Relaxed structures: Ag2ZnSnS4

In Ag2ZnSnS4, one Ag atom in 10 was replaced by Se or Nb. All runs used one cell of 40 atoms, in which the atoms and the lattice relaxed.

Ag2ZnSnS4 (I-42m), relaxed in r2SCAN+D3(BJ):
{"group": "I-42m", "cell": {"a": 5.445, "c": 12.152}, "sites": [["Ag", "4d", 0, 0.5, 0.25], ["S", "8i", 0.2438, 0.2438, 0.1148], ["Sn", "2b", 0, 0, 0.5], ["Zn", "2a", 0, 0, 0]]}

Ag2ZnSnS4 (I-42m), relaxed in r2SCANh:
{"group": "I-42m", "cell": {"a": 5.475, "c": 12.221}, "sites": [["Ag", "4d", 0, 0.5, 0.25], ["S", "8i", 0.2452, 0.2452, 0.1139], ["Sn", "2b", 0, 0, 0.5], ["Zn", "2a", 0, 0, 0]]}

Se substituting for Ag in Ag2ZnSnS4 (I-42m), 1 in 10, spin-polarized, relaxed in r2SCAN:
40
Lattice="-8.2239 -2.6684 -6.1935 -8.1774 -2.6244 6.11 -2.8356 8.3385 6.1708" pbc="T T T"
Zn -8.316 -2.553 -6.052
Ag -11.007 -2.726 -3.082
Ag -8.272 0.147 -3.045
S -9.729 1.588 -1.567
S -6.759 -1.258 -1.537
S -12.317 -1.243 -1.461
Zn -11.098 0.31 -0.253
Zn -5.295 -0.076 -0.129
Sn -8.43 3.005 0.046
Sn -13.691 -2.525 0.091
S -9.597 -1.226 1.036
S -6.711 1.196 1.314
S -12.308 1.499 1.33
S -12.154 -3.891 1.409
S -15.064 -1.057 1.453
S -1.463 1.438 1.512
S -9.868 4.442 1.515
Se -7.995 -0.292 2.358
Ag -10.804 -2.471 3.042
Ag -8.202 5.596 3.022
Ag -10.895 2.73 3.108
Ag -5.626 2.712 3.125
Ag -13.72 0.325 3.168
S -12.422 4.195 4.647
S -12.29 -1.166 4.678
S -15.136 1.745 4.684
S -6.929 4.199 4.741
S -9.523 1.542 4.83
S -4.129 7.087 4.774
S -6.831 -1.255 4.916
Sn -10.91 5.538 5.946
Zn -13.81 2.994 6.124
Sn -5.485 5.589 6.129
Sn -10.989 0.243 6.198
Zn -8.239 2.88 6.22
S -12.564 1.553 7.54
S -6.915 6.956 7.524
S -9.618 4.288 7.558
Ag -11.166 2.966 9.127
Ag -8.372 5.77 9.288

Se substituting for Ag in Ag2ZnSnS4 (I-42m), 1 in 10, spin-polarized, relaxed in PBEsol:
40
Lattice="-8.1997 -2.6823 -5.9988 -8.2036 -2.6614 5.9946 -2.8154 8.2649 6.0115" pbc="T T T"
Zn -8.274 -2.638 -5.854
Ag -8.234 0.091 -2.981
Ag -10.996 -2.754 -2.925
S -6.755 -1.267 -1.502
S -9.722 1.443 -1.519
S -12.33 -1.283 -1.41
Zn -11.117 0.229 -0.159
Zn -5.322 -0.043 -0.142
Sn -8.412 2.955 -0.043
Sn -13.702 -2.597 0.14
S -9.632 -1.247 1.123
S -6.75 1.322 1.222
S -4.153 -1.325 1.385
S -12.285 1.453 1.401
S -15.067 -1.123 1.524
S -1.424 1.341 1.525
S -9.769 4.294 1.543
Se -7.955 -0.234 2.327
Ag -10.77 -2.5 2.984
Ag -5.643 2.688 3.044
Ag -8.173 5.554 2.973
Ag -13.664 0.236 3.112
Ag -10.874 2.668 3.105
S -12.28 -1.245 4.56
S -15.065 1.647 4.58
S -12.415 4.074 4.551
S -6.962 4.11 4.623
S -4.118 7 4.632
S -9.493 1.44 4.725
S -6.887 -1.346 4.78
Sn -10.899 5.456 5.856
Zn -13.765 2.889 6.045
Sn -5.529 5.541 6.002
Sn -10.973 0.15 6.103
Zn -8.26 2.809 6.106
S -12.542 1.474 7.462
S -9.595 4.182 7.473
S -14.966 4.307 7.484
Ag -11.136 2.889 8.957
Ag -8.35 5.679 9.076

Se substituting for Ag in Ag2ZnSnS4 (I-42m), 1 in 10, spin-polarized, relaxed in r2SCAN+D3(BJ):
40
Lattice="-8.1776 -2.6599 -6.1746 -8.1056 -2.6002 6.0503 -2.8022 8.2946 6.1363" pbc="T T T"
Ag -10.935 -2.741 -3.085
Ag -8.223 0.142 -3.039
S -6.703 -1.241 -1.554
S -9.655 1.604 -1.586
S -12.221 -1.231 -1.498
Zn -11.01 0.312 -0.292
Zn -5.259 -0.074 -0.132
Sn -13.584 -2.492 0.064
Zn -0.093 0.136 0.134
Sn -8.372 2.979 0.057
S -9.548 -1.223 0.979
S -6.67 1.163 1.323
S -12.206 1.485 1.299
S -12.058 -3.858 1.376
S -14.948 -1.031 1.425
S -1.452 1.435 1.515
S -9.803 4.433 1.495
Se -7.961 -0.335 2.342
Ag -10.707 -2.428 2.986
Ag -8.13 5.555 2.991
Ag -13.613 0.341 3.132
Ag -10.782 2.68 3.058
Ag -5.612 2.675 3.096
S -12.189 -1.147 4.62
S -15.028 1.745 4.635
S -12.309 4.15 4.578
S -6.862 4.185 4.701
S -4.08 7.071 4.735
S -9.408 1.53 4.776
S -6.77 -1.212 4.858
Sn -10.818 5.505 5.875
Sn -10.894 0.257 6.137
Zn -13.701 2.989 6.061
Sn -5.42 5.568 6.085
Zn -8.162 2.877 6.175
S -12.476 1.55 7.472
S -9.539 4.27 7.498
S -6.853 6.916 7.479
Ag -11.094 2.956 9.041
Ag -8.307 5.732 9.224

Nb substituting for Ag in Ag2ZnSnS4 (I-42m), 1 in 10, relaxed in r2SCAN:
{"group": "I-4", "cell": {"a": 12.429, "c": 12.045}, "sites": [["Ag", "2b", 0, 0, 0.5], ["Ag", "8g", 0.0917, 0.7008, 0.496], ["Ag", "8g", 0.1078, 0.7048, 0.9902], ["Nb", "2a", 0, 0, 0], ["S", "8g", 0.0461, 0.8477, 0.6348], ["S", "8g", 0.0511, 0.3502, 0.8679], ["S", "8g", 0.0583, 0.3631, 0.3696], ["S", "8g", 0.0621, 0.8642, 0.1176], ["S", "8g", 0.2381, 0.758, 0.36], ["Sn", "2d", 0, 0.5, 0.75], ["Sn", "8g", 0.1, 0.2047, 0.2517], ["Zn", "2c", 0, 0.5, 0.25], ["Zn", "8g", 0.0916, 0.2075, 0.7504]]}

Nb substituting for Ag in Ag2ZnSnS4 (I-42m), 1 in 10, relaxed in PBEsol:
{"group": "I-4", "cell": {"a": 12.376, "c": 11.777}, "sites": [["Ag", "2b", 0, 0, 0.5], ["Ag", "8g", 0.0911, 0.6978, 0.4923], ["Ag", "8g", 0.1022, 0.7108, 0.99], ["Nb", "2a", 0, 0, 0], ["S", "8g", 0.0444, 0.8453, 0.6284], ["S", "8g", 0.0531, 0.3487, 0.8698], ["S", "8g", 0.0613, 0.3661, 0.3738], ["S", "8g", 0.0629, 0.8652, 0.12], ["S", "8g", 0.2399, 0.7567, 0.3646], ["Sn", "2d", 0, 0.5, 0.75], ["Sn", "8g", 0.1004, 0.2038, 0.2552], ["Zn", "2c", 0, 0.5, 0.25], ["Zn", "8g", 0.0927, 0.2085, 0.7469]]}

Nb substituting for Ag in Ag2ZnSnS4 (I-42m), 1 in 10, relaxed in r2SCAN+D3(BJ):
{"group": "I-4", "cell": {"a": 12.328, "c": 12.009}, "sites": [["Ag", "2b", 0, 0, 0.5], ["Ag", "8g", 0.0915, 0.7002, 0.496], ["Ag", "8g", 0.1075, 0.7065, 0.9897], ["Nb", "2a", 0, 0, 0], ["S", "8g", 0.0456, 0.8474, 0.6343], ["S", "8g", 0.0514, 0.3497, 0.8681], ["S", "8g", 0.0591, 0.3639, 0.3703], ["S", "8g", 0.062, 0.8636, 0.1186], ["S", "8g", 0.2378, 0.7569, 0.36], ["Sn", "2d", 0, 0.5, 0.75], ["Sn", "8g", 0.099, 0.2045, 0.2527], ["Zn", "2c", 0, 0.5, 0.25], ["Zn", "8g", 0.0925, 0.2069, 0.7506]]}

Nb substituting for Ag in Ag2ZnSnS4 (I-42m), 1 in 10, relaxed in HSE06:
{"group": "I-4", "cell": {"a": 12.493, "c": 12.075}, "sites": [["Ag", "2b", 0, 0, 0.5], ["Ag", "8g", 0.0935, 0.7017, 0.4975], ["Ag", "8g", 0.1091, 0.7002, 0.9915], ["Nb", "2a", 0, 0, 0], ["S", "8g", 0.0466, 0.8485, 0.6366], ["S", "8g", 0.05, 0.3515, 0.8673], ["S", "8g", 0.0556, 0.3589, 0.3668], ["S", "8g", 0.0581, 0.8632, 0.1175], ["S", "8g", 0.2397, 0.7567, 0.3592], ["Sn", "2d", 0, 0.5, 0.75], ["Sn", "8g", 0.1003, 0.2029, 0.2505], ["Zn", "2c", 0, 0.5, 0.25], ["Zn", "8g", 0.0924, 0.207, 0.7518]]}
